Trigonal Hf6N2O from first principles

This crystal was derived from Ti6N2O (P-31m) by replacing Ti by Hf.

How was it computed?
We optimised the atoms and lattice with plane-wave r2SCAN in our DFT code, keeping the symmetry. For comparison we relaxed it with PBEsol (our DFT code).

Computing times, on virtual CPUs of a shared AMD EPYC server
Method | k-points | One run
r2SCAN (our DFT code) | 7×7×7 | 65 s on 1 CPU
PBEsol (our DFT code) | 7×7×7 | 42 s on 1 CPU
r2SCAN+rVV10 (VASP) | 7×7×7 | not given
rMS-RPBEl (VASP) | 7×7×7 | not given
HSE06 (our DFT code) | 7×7×7 | 70 s on 8 CPUs
One run is the wall time to compute the 9-atom cell from scratch, at fixed geometry with those k-points, plus any analysis of its bands, orbitals and charges, which differs between methods.

The resistivity is only the part that phonons cause in a perfect, ordered crystal, by the Boltzmann equation with harmonic phonons and no thermal expansion. In tests, half of 74 compounds measured 1.1 to 2 times r2SCAN's value, or 1.2 to 2.1 times PBEsol's, in part from their defects. A quarter measured more, carbides often several times as much, and a few about a third less than was computed. Oxides are less sure: in IrO₂, both functionals give only about a quarter of a clean crystal's value. Spin-orbit coupling is left out, and can matter with Hf: in tests with Ta, W, Re, Ir and Pt, leaving it out put the resistivity 4 to 36% low. The mean over directions is the inverse of the mean conductivity, and is near a polycrystal's value.

Where are the atoms?
The crystal is trigonal (P-31m). Its primitive cell in fractional coordinates:
a, b, c = 5.581, 5.581, 5.146 Å; α, β, γ = 90°, 90°, 120°
N 0.3333 0.6667 0
N 0.6667 0.3333 0
O 0 0 0
Hf 0.3381 0 0.2542
Hf 0.6619 0 0.7458
Hf 0 0.3381 0.2542
Hf 0 0.6619 0.7458
Hf 0.6619 0.6619 0.2542
Hf 0.3381 0.3381 0.7458

What is known of its stability?
At 0 K, r2SCAN finds no imaginary vibration in a supercell of 108 atoms.

What does the calculation predict?
Formation energy (eV/atom): r2SCAN gives −1.535, PBEsol gives −1.487
Volume per atom (Å³): r2SCAN gives 15.42, PBEsol gives 15.16
Resistivity from phonons at 300 K (mean over directions), in μΩ cm: r2SCAN gives 44.4, PBEsol gives 51.1
Bulk modulus (GPa): PBEsol gives 191

It has no band gap in r2SCAN, and the states at the Fermi level are mainly Hf d. It has none in HSE06 either.